Computed properties of SrCdSbH (P3m1)

This crystal was built from SrZnSbH (P3m1) by replacing Zn by Cd.

VASP relaxed the cell in r2SCAN, with PBE PAW potentials (H, Sr_sv, Cd, Sb), a 520 eV cutoff, Gaussian smearing of 0.02 eV. A copy was also relaxed with the hybrid HSE06 (VASP).

Computing times, on virtual CPUs of a shared Intel Xeon server
Method | k-points | One run
r2SCAN (VASP) | 7×7×6 | not given
TASK (GPAW) | 7×7×6 | 67 s on 2 CPUs
HLE17 (VASP) | 7×7×6 | not given
DD-r2SCANH (VASP) | 4×4×3 | not given
HSE06 (VASP) | 4×4×3 | not given
One run is the wall time to compute the 4-atom cell from scratch, at fixed geometry with those k-points, plus any analysis of its bands, orbitals and charges, which differs between methods. One run of DD-r2SCANH (VASP) leaves out the run for its permittivity. Semilocal runs correct the energies, forces and stresses of HSE06 (VASP) for a coarse k-mesh, and a single run's time leaves them out.

Spin-orbit coupling is left out of the gap, though the crystal holds Sb. A mobility here is the drift mobility that phonons alone allow, with no impurities, defects or alloy disorder; a Hall mobility can be 0.6 to 2 times that. It is from the Boltzmann equation at the r2SCAN geometry, with bands fitted to a separate HSE06 run and spin–orbit coupling added. The phonons and couplings are PBEsol's, as the program for them takes no meta-GGA. The phonons are adjusted to match the speeds of sound and zone-centre vibrations of r2SCAN (VASP), and PBEsol's permittivity is lowered by a rule tuned to measured ones. In tests with r2SCAN the mobility was 0.7 to 1.2 times the highest measured one for the purest crystals (Si, Ge, GaAs and InP). Across 33 crystals this ratio was typically 1.3, as it was with PBEsol, and between 0.8 and 5 in four cases out of five. A change of under about 10% can be numerical. The HSE06 k-mesh is coarse, which can put its gap about 0.05 eV off.

The crystal is trigonal (P3m1). Its primitive cell in JSON:
{"lattice_angstrom": [[4.6578, 0.0, 0.0], [-2.3289, 4.0338, 0.0], [0.0, 0.0, 5.1521]], "species": ["H", "Cd", "Sr", "Sb"], "fractional": [[0.3333, 0.6667, 0.048], [0.3333, 0.6667, 0.4148], [0.0, 0.0, 0.9872], [0.6667, 0.3333, 0.5685]]}

Method | Band gap (eV) | Formation energy (eV/atom) | Volume per atom (Å³) | Electron mobility at 300 K (mean over directions), in cm²/(V s)
r2SCAN | 1.53 | −0.658 | 24.20 | 165
HSE06 | 1.72 | −0.605 | 24.24 | n/a

In r2SCAN the gap is indirect; the valence edge is mainly Sb p. LDA in the program GPAW disagrees on the volume per atom, giving 22.03 Å³. All-electron LDA in the program FLEUR disagrees on the band gap, giving 1.03 eV.

At 0 K, r2SCAN finds no imaginary vibration at the zone centre.